Relaxed structures: CdHg3Te4

In CdHg3Te4, one Hg atom in 12 (site 2 of 2) was replaced by Zn, In or Au. All runs used one cell of 32 atoms, in which the atoms and the lattice relaxed.

CdHg3Te4 (P-4m2), relaxed in r2SCAN:
{"group": "P-4m2", "cell": {"a": 4.652, "c": 13.108}, "sites": [["Cd", "1a", 0, 0, 0], ["Hg", "1d", 0, 0, 0.5], ["Hg", "2f", 0.5, 0.5, 0.2499], ["Te", "2g", 0, 0.5, 0.3749], ["Te", "2g", 0, 0.5, 0.8757]]}

Zn substituting for Hg (site 2 of 2) in CdHg3Te4 (P-4m2), 1 in 12, relaxed in r2SCAN:
{"group": "I-4m2", "cell": {"a": 9.259, "c": 26.1}, "sites": [["Cd", "2c", 0, 0.5, 0.25], ["Cd", "2d", 0, 0.5, 0.75], ["Cd", "4e", 0, 0, 0.2531], ["Hg", "2b", 0, 0, 0.5], ["Hg", "4f", 0, 0.5, 0.0003], ["Hg", "16j", 0.2453, 0.2465, 0.8762], ["Te", "8i", 0, 0.2382, 0.9417], ["Te", "8i", 0, 0.2474, 0.1888], ["Te", "8i", 0, 0.2498, 0.4371], ["Te", "8i", 0, 0.2534, 0.6857], ["Zn", "2a", 0, 0, 0]]}

Zn substituting for Hg (site 2 of 2) in CdHg3Te4 (P-4m2), 1 in 12, relaxed in PBEsol:
{"group": "I-4m2", "cell": {"a": 9.171, "c": 25.841}, "sites": [["Cd", "2c", 0, 0.5, 0.25], ["Cd", "2d", 0, 0.5, 0.75], ["Cd", "4e", 0, 0, 0.253], ["Hg", "2b", 0, 0, 0.5], ["Hg", "4f", 0, 0.5, 0.0001], ["Hg", "16j", 0.2456, 0.2467, 0.8761], ["Te", "8i", 0, 0.2386, 0.9416], ["Te", "8i", 0, 0.2475, 0.1887], ["Te", "8i", 0, 0.2499, 0.4371], ["Te", "8i", 0, 0.2532, 0.6858], ["Zn", "2a", 0, 0, 0]]}

In substituting for Hg (site 2 of 2) in CdHg3Te4 (P-4m2), 1 in 12, relaxed in r2SCAN:
{"group": "I-4m2", "cell": {"a": 9.337, "c": 26.328}, "sites": [["Cd", "2c", 0, 0.5, 0.25], ["Cd", "2d", 0, 0.5, 0.75], ["Cd", "4e", 0, 0, 0.2517], ["Hg", "2b", 0, 0, 0.5], ["Hg", "4f", 0, 0.5, 0.0021], ["Hg", "16j", 0.2465, 0.2521, 0.3739], ["In", "2a", 0, 0, 0], ["Te", "8i", 0, 0.2487, 0.1889], ["Te", "8i", 0, 0.249, 0.4375], ["Te", "8i", 0, 0.2496, 0.9374], ["Te", "8i", 0, 0.2518, 0.6874]]}

In substituting for Hg (site 2 of 2) in CdHg3Te4 (P-4m2), 1 in 12, relaxed in PBEsol:
{"group": "I-4m2", "cell": {"a": 9.241, "c": 26.049}, "sites": [["Cd", "2c", 0, 0.5, 0.25], ["Cd", "2d", 0, 0.5, 0.75], ["Cd", "4e", 0, 0, 0.2509], ["Hg", "2b", 0, 0, 0.5], ["Hg", "4f", 0, 0.5, 0.0013], ["Hg", "16j", 0.2466, 0.2512, 0.3739], ["In", "2a", 0, 0, 0], ["Te", "8i", 0, 0.2493, 0.1886], ["Te", "8i", 0, 0.2495, 0.4377], ["Te", "8i", 0, 0.251, 0.6879], ["Te", "8i", 0, 0.2511, 0.9368]]}

Au substituting for Hg (site 2 of 2) in CdHg3Te4 (P-4m2), 1 in 12, relaxed in r2SCAN:
{"group": "I-4m2", "cell": {"a": 9.218, "c": 26.379}, "sites": [["Au", "2a", 0, 0, 0], ["Cd", "2c", 0, 0.5, 0.25], ["Cd", "2d", 0, 0.5, 0.75], ["Cd", "4e", 0, 0, 0.2502], ["Hg", "2b", 0, 0, 0.5], ["Hg", "4f", 0, 0.5, 0.5023], ["Hg", "16j", 0.2458, 0.2501, 0.8761], ["Te", "8i", 0, 0.2402, 0.94], ["Te", "8i", 0, 0.2499, 0.1875], ["Te", "8i", 0, 0.2504, 0.6873], ["Te", "8i", 0, 0.2515, 0.4377]]}

Au substituting for Hg (site 2 of 2) in CdHg3Te4 (P-4m2), 1 in 12, relaxed in PBEsol:
{"group": "I-4m2", "cell": {"a": 9.13, "c": 26.107}, "sites": [["Au", "2a", 0, 0, 0], ["Cd", "2c", 0, 0.5, 0.25], ["Cd", "2d", 0, 0.5, 0.75], ["Cd", "4e", 0, 0, 0.25], ["Hg", "2b", 0, 0, 0.5], ["Hg", "4f", 0, 0.5, 0.5022], ["Hg", "16j", 0.2459, 0.2503, 0.876], ["Te", "8i", 0, 0.2402, 0.94], ["Te", "8i", 0, 0.25, 0.1875], ["Te", "8i", 0, 0.2502, 0.6873], ["Te", "8i", 0, 0.2515, 0.4377]]}
